Relaxed structures: MgTiO3

In MgTiO3, one O atom in 24 was replaced by H, C or Ge. All runs used one cell of 40 atoms, in which the atoms and the lattice relaxed.

H substituting for O in MgTiO3 (R-3), 1 in 24, spin-polarized, relaxed in HSE06:
40
Lattice="5.0636 2.91 -4.6105 5.0737 -2.8979 4.6292 -0.0155 -5.8197 -4.6274" pbc="T T T"
Mg 5.046 -2.931 -7.234
O 5.942 -4.196 -5.764
O 3.471 -3.012 -5.756
O 5.74 -1.507 -5.67
Ti 2.525 -4.34 -4.927
Ti 7.572 -4.313 -4.873
Ti 5.088 0.065 -4.938
Ti 5.09 -2.977 -4.373
O 1.814 -5.757 -3.518
O 6.89 -5.746 -3.512
O 4.028 -4.285 -3.516
O 9.189 -4.288 -3.505
O 1.672 -3.065 -3.521
O 6.862 -3.094 -3.49
H 4.345 -1.349 -3.501
O 6.58 0.087 -3.524
O 4.2 1.217 -3.494
Mg 5.054 -5.794 -2.602
Mg 7.603 -1.451 -2.608
Mg 2.46 -1.438 -2.58
Mg 2.525 -4.364 -2.008
Mg 7.6 -4.342 -2.001
Mg 5.085 0.034 -1.951
O 5.912 -7.087 -1.092
O 3.525 -5.908 -1.098
O 5.748 -4.425 -1.11
O 8.466 -2.75 -1.058
O 3.385 -2.718 -1.111
O 0.969 -1.517 -1.124
O 6.042 -1.546 -1.114
O 3.22 -0.088 -1.102
O 8.291 -0.088 -1.06
Ti 5.068 -2.919 -0.31
Ti 5.06 -5.83 0.311
Ti 2.554 -1.438 0.326
Ti 7.601 -1.435 0.301
O 4.382 -4.277 1.101
O 6.599 -2.803 1.096
O 4.2 -1.611 1.121
Mg 5.034 -2.864 2.621

H substituting for O in MgTiO3 (R-3), 1 in 24, spin-polarized, relaxed in PBEsol:
40
Lattice="5.0534 2.9095 -4.6035 5.0775 -2.8981 4.6372 -0.0219 -5.8278 -4.6332" pbc="T T T"
Mg 5.029 -2.94 -7.258
O 5.892 -4.192 -5.795
O 3.489 -3.008 -5.739
O 5.73 -1.531 -5.664
Ti 2.507 -4.347 -4.931
Ti 7.564 -4.323 -4.852
Ti 5.07 0.051 -4.93
Ti 5.137 -3.038 -4.41
O 1.822 -5.747 -3.517
O 6.879 -5.736 -3.495
O 4.059 -4.269 -3.512
O 9.164 -4.286 -3.483
O 1.671 -3.073 -3.516
O 6.79 -3.067 -3.455
H 4.344 -1.395 -3.54
O 6.567 0.084 -3.508
O 4.189 1.201 -3.481
Mg 5.047 -5.807 -2.586
Mg 2.466 -1.442 -2.59
Mg 7.593 -1.437 -2.581
Mg 2.521 -4.363 -2.006
Mg 7.595 -4.351 -1.984
Mg 5.07 0.026 -1.956
O 5.909 -7.096 -1.095
O 3.52 -5.896 -1.09
O 5.75 -4.434 -1.1
O 8.452 -2.76 -1.054
O 3.381 -2.719 -1.112
O 0.969 -1.523 -1.126
O 6.031 -1.538 -1.107
O 3.214 -0.089 -1.107
O 8.285 -0.106 -1.052
Ti 5.067 -2.916 -0.303
Ti 5.054 -5.823 0.322
Ti 2.552 -1.444 0.327
Ti 7.597 -1.428 0.308
O 4.374 -4.277 1.119
O 6.591 -2.808 1.107
O 4.2 -1.61 1.133
Mg 5.039 -2.873 2.626

H substituting for O in MgTiO3 (R-3), 1 in 24, spin-polarized, relaxed in r2SCAN:
40
Lattice="5.0592 2.9125 -4.6111 5.0823 -2.9012 4.6437 -0.0213 -5.8324 -4.6393" pbc="T T T"
Mg 5.038 -2.941 -7.255
O 5.898 -4.203 -5.803
O 3.481 -3.008 -5.756
O 5.744 -1.53 -5.677
Ti 2.513 -4.35 -4.944
Ti 7.559 -4.317 -4.865
Ti 5.079 0.052 -4.945
Ti 5.133 -3.029 -4.403
O 1.817 -5.757 -3.521
O 6.88 -5.744 -3.5
O 4.059 -4.285 -3.517
O 9.184 -4.297 -3.486
O 1.675 -3.072 -3.521
O 6.82 -3.071 -3.46
H 4.341 -1.388 -3.531
O 6.577 0.079 -3.515
O 4.197 1.214 -3.49
Mg 5.052 -5.811 -2.584
Mg 2.463 -1.443 -2.585
Mg 7.602 -1.441 -2.582
Mg 2.528 -4.368 -2.017
Mg 7.605 -4.352 -1.996
Mg 5.077 0.027 -1.966
O 5.912 -7.106 -1.097
O 3.522 -5.898 -1.094
O 5.761 -4.436 -1.105
O 8.463 -2.766 -1.056
O 3.383 -2.726 -1.114
O 0.966 -1.521 -1.131
O 6.036 -1.536 -1.111
O 3.223 -0.089 -1.11
O 8.296 -0.106 -1.055
Ti 5.075 -2.921 -0.308
Ti 5.057 -5.834 0.328
Ti 2.557 -1.445 0.333
Ti 7.607 -1.425 0.313
O 4.376 -4.282 1.12
O 6.602 -2.812 1.109
O 4.206 -1.607 1.138
Mg 5.04 -2.875 2.626

C substituting for O in MgTiO3 (R-3), 1 in 24, spin-polarized, relaxed in HSE06:
40
Lattice="5.089 2.8826 -4.6907 5.025 -2.9034 4.6076 0.0502 -5.863 -4.6979" pbc="T T T"
Mg 5.138 -2.957 -7.399
O 6.014 -4.249 -5.897
O 3.575 -3.078 -5.851
O 5.823 -1.577 -5.891
Ti 7.694 -4.443 -5.057
Ti 5.138 -0.076 -5.063
Ti 2.566 -4.387 -4.997
Ti 5.173 -3.054 -4.513
O 6.952 -5.808 -3.663
O 9.181 -4.321 -3.673
O 1.883 -5.785 -3.589
O 4.128 -4.322 -3.618
O 6.808 -3.151 -3.64
O 1.712 -3.109 -3.583
C 4.351 -1.461 -3.556
O 6.604 0.049 -3.623
O 4.233 1.274 -3.581
Mg 5.111 -5.866 -2.712
Mg 7.585 -1.5 -2.71
Mg 2.438 -1.448 -2.566
Mg 2.587 -4.39 -2.087
Mg 7.616 -4.409 -2.115
Mg 5.019 0.031 -2.01
O 5.93 -7.125 -1.2
O 3.552 -5.951 -1.181
O 5.758 -4.448 -1.172
O 8.451 -2.787 -1.184
O 6.037 -1.569 -1.178
O 8.284 -0.105 -1.185
O 3.368 -2.761 -1.112
O 0.983 -1.531 -1.125
O 3.194 -0.067 -1.071
Ti 5.058 -2.914 -0.366
Ti 5.07 -5.814 0.225
Ti 7.603 -1.488 0.244
Ti 2.522 -1.444 0.308
O 4.37 -4.316 1.056
O 6.568 -2.802 1.055
O 4.191 -1.629 1.083
Mg 5.016 -2.888 2.578

C substituting for O in MgTiO3 (R-3), 1 in 24, spin-polarized, relaxed in PBEsol:
40
Lattice="5.0933 2.8868 -4.6838 5.033 -2.9056 4.6062 0.0466 -5.8666 -4.6919" pbc="T T T"
Mg 5.139 -2.955 -7.386
O 6.015 -4.243 -5.886
O 5.832 -1.582 -5.896
O 3.579 -3.073 -5.85
Ti 5.137 -0.084 -5.059
Ti 2.57 -4.39 -4.996
Ti 7.7 -4.44 -5.049
Ti 5.176 -3.042 -4.502
O 9.184 -4.321 -3.657
O 1.882 -5.787 -3.578
O 6.954 -5.808 -3.648
O 4.126 -4.321 -3.608
O 1.716 -3.109 -3.575
O 6.814 -3.147 -3.624
C 4.358 -1.44 -3.568
O 6.605 0.05 -3.599
O 4.235 1.268 -3.565
Mg 5.112 -5.869 -2.706
Mg 7.594 -1.498 -2.699
Mg 2.449 -1.454 -2.562
Mg 2.591 -4.395 -2.089
Mg 7.619 -4.41 -2.109
Mg 5.033 0.033 -2.001
O 5.934 -7.131 -1.197
O 3.558 -5.955 -1.185
O 5.763 -4.455 -1.173
O 8.454 -2.786 -1.182
O 6.042 -1.569 -1.181
O 8.291 -0.107 -1.183
O 3.367 -2.766 -1.114
O 0.989 -1.528 -1.119
O 3.203 -0.071 -1.075
Ti 5.06 -2.918 -0.365
Ti 5.078 -5.819 0.233
Ti 7.608 -1.489 0.253
Ti 2.518 -1.448 0.313
O 4.374 -4.317 1.066
O 6.575 -2.808 1.063
O 4.198 -1.633 1.085
Mg 5.025 -2.894 2.58

C substituting for O in MgTiO3 (R-3), 1 in 24, spin-polarized, relaxed in r2SCAN:
40
Lattice="5.0993 2.8905 -4.6925 5.0368 -2.9087 4.6128 0.0472 -5.8736 -4.6997" pbc="T T T"
Mg 5.145 -2.959 -7.392
O 6.019 -4.255 -5.899
O 3.579 -3.074 -5.861
O 5.843 -1.581 -5.906
Ti 7.71 -4.446 -5.065
Ti 5.144 -0.081 -5.073
Ti 2.572 -4.396 -5.01
Ti 5.184 -3.054 -4.504
O 6.956 -5.814 -3.654
O 9.197 -4.33 -3.665
O 1.878 -5.794 -3.583
O 4.134 -4.334 -3.613
O 1.718 -3.108 -3.578
O 6.824 -3.146 -3.631
C 4.349 -1.451 -3.568
O 6.617 0.047 -3.608
O 4.242 1.279 -3.571
Mg 5.118 -5.876 -2.704
Mg 7.604 -1.499 -2.699
Mg 2.446 -1.454 -2.558
Mg 2.592 -4.399 -2.098
Mg 7.628 -4.415 -2.121
Mg 5.037 0.033 -2.016
O 5.937 -7.144 -1.203
O 3.557 -5.956 -1.188
O 5.775 -4.459 -1.177
O 8.463 -2.792 -1.189
O 6.047 -1.565 -1.183
O 8.307 -0.105 -1.189
O 3.37 -2.773 -1.119
O 0.985 -1.528 -1.125
O 3.21 -0.069 -1.08
Ti 5.066 -2.919 -0.372
Ti 5.082 -5.824 0.237
Ti 7.617 -1.489 0.258
Ti 2.522 -1.449 0.318
O 4.373 -4.322 1.068
O 6.584 -2.814 1.066
O 4.203 -1.629 1.09
Mg 5.03 -2.896 2.576

Ge substituting for O in MgTiO3 (R-3), 1 in 24, relaxed in HSE06 (doubtful: the cells may differ in a second way, such as a distortion that only some of them made, so their differences needn't come from the stated change):
40
Lattice="5.2427 2.9069 -4.7819 4.9672 -2.8634 4.5085 0.099 -6.0835 -4.8429" pbc="T T T"
Mg 5.442 -2.986 -7.615
O 6.24 -4.36 -6.189
O 6.06 -1.685 -6.152
O 3.683 -3.189 -5.884
Ti 7.883 -4.606 -5.262
Ti 5.433 -0.23 -5.303
Ti 2.588 -4.596 -5.139
Ti 5.278 -3.453 -4.726
O 7.036 -6.004 -4.006
O 9.329 -4.412 -3.95
O 6.865 0.048 -3.854
O 1.968 -5.962 -3.781
O 4.239 -4.635 -3.792
O 6.962 -3.353 -3.84
O 1.735 -3.29 -3.711
O 4.356 1.51 -3.495
Ge 4.537 -1.616 -3.423
Mg 5.23 -6.151 -2.994
Mg 7.669 -1.587 -2.953
Mg 2.187 -1.538 -2.709
Mg 7.691 -4.466 -2.254
Mg 2.707 -4.512 -2.237
Mg 4.998 0.309 -1.997
O 5.774 -1.606 -1.746
O 5.931 -7.284 -1.476
O 3.575 -6.119 -1.345
O 5.775 -4.511 -1.322
O 8.552 -2.797 -1.333
O 8.341 -0.106 -1.313
O 3.344 -2.853 -1.178
O 0.994 -1.458 -1.148
O 3.212 0.023 -1.113
Ti 5.067 -2.939 -0.544
Ti 5.033 -5.871 0.005
Ti 7.832 -1.44 0.117
Ti 2.509 -1.433 0.21
O 6.597 -2.731 0.751
O 4.406 -4.405 0.926
O 4.229 -1.654 0.946
Mg 4.892 -2.849 2.502

Ge substituting for O in MgTiO3 (R-3), 1 in 24, relaxed in PBEsol (doubtful: the cells may differ in a second way, such as a distortion that only some of them made, so their differences needn't come from the stated change):
40
Lattice="5.2068 2.9005 -4.7416 4.9901 -2.8826 4.5173 0.0916 -6.0805 -4.8159" pbc="T T T"
Mg 5.383 -2.986 -7.566
O 6.247 -4.36 -6.161
O 6.012 -1.688 -6.087
O 3.687 -3.185 -5.878
Ti 7.868 -4.614 -5.219
Ti 5.359 -0.232 -5.221
Ti 2.598 -4.609 -5.119
Ti 5.282 -3.432 -4.723
O 7.027 -6.007 -3.926
O 9.305 -4.419 -3.875
O 4.23 -4.652 -3.804
O 6.948 -3.346 -3.801
O 6.797 0.039 -3.755
O 1.961 -5.949 -3.74
O 1.751 -3.273 -3.687
O 4.337 1.484 -3.484
Ge 4.549 -1.685 -3.317
Mg 5.208 -6.14 -2.934
Mg 7.66 -1.595 -2.892
Mg 2.185 -1.527 -2.658
Mg 2.699 -4.515 -2.222
Mg 7.686 -4.497 -2.237
Mg 5.018 0.296 -1.984
O 5.778 -1.614 -1.678
O 5.939 -7.301 -1.426
O 3.6 -6.124 -1.341
O 5.777 -4.534 -1.309
O 8.527 -2.831 -1.276
O 8.32 -0.139 -1.283
O 3.322 -2.861 -1.145
O 0.964 -1.476 -1.114
O 3.187 -0.016 -1.138
Ti 5.053 -2.98 -0.496
Ti 5.069 -5.895 0.038
Ti 7.804 -1.455 0.159
Ti 2.497 -1.446 0.241
O 6.583 -2.755 0.815
O 4.414 -4.41 0.955
O 4.221 -1.659 0.971
Mg 4.92 -2.862 2.513

Ge substituting for O in MgTiO3 (R-3), 1 in 24, relaxed in r2SCAN (doubtful: the cells may differ in a second way, such as a distortion that only some of them made, so their differences needn't come from the stated change):
40
Lattice="5.2281 2.9116 -4.7628 4.9866 -2.8815 4.5188 0.0935 -6.0899 -4.8271" pbc="T T T"
Mg 5.405 -2.99 -7.578
O 6.245 -4.37 -6.174
O 6.044 -1.686 -6.123
O 3.691 -3.19 -5.892
Ti 5.393 -0.227 -5.266
Ti 7.887 -4.616 -5.249
Ti 2.596 -4.605 -5.136
Ti 5.29 -3.447 -4.712
O 7.031 -6.013 -3.953
O 9.326 -4.427 -3.904
O 1.955 -5.958 -3.751
O 4.234 -4.652 -3.789
O 6.967 -3.347 -3.815
O 6.837 0.045 -3.79
O 1.746 -3.272 -3.691
O 4.35 1.5 -3.492
Ge 4.553 -1.646 -3.372
Mg 5.215 -6.151 -2.945
Mg 7.679 -1.59 -2.909
Mg 2.205 -1.533 -2.665
Mg 7.697 -4.494 -2.253
Mg 2.698 -4.524 -2.233
Mg 5.016 0.303 -1.998
O 5.785 -1.608 -1.709
O 5.939 -7.311 -1.446
O 3.592 -6.129 -1.346
O 5.785 -4.534 -1.316
O 8.542 -2.824 -1.307
O 8.347 -0.126 -1.302
O 3.333 -2.868 -1.165
O 0.98 -1.468 -1.13
O 3.208 0.004 -1.131
Ti 5.062 -2.965 -0.518
Ti 5.059 -5.893 0.036
Ti 7.818 -1.452 0.148
Ti 2.498 -1.44 0.24
O 6.597 -2.759 0.801
O 4.405 -4.412 0.95
O 4.231 -1.654 0.964
Mg 4.922 -2.866 2.5
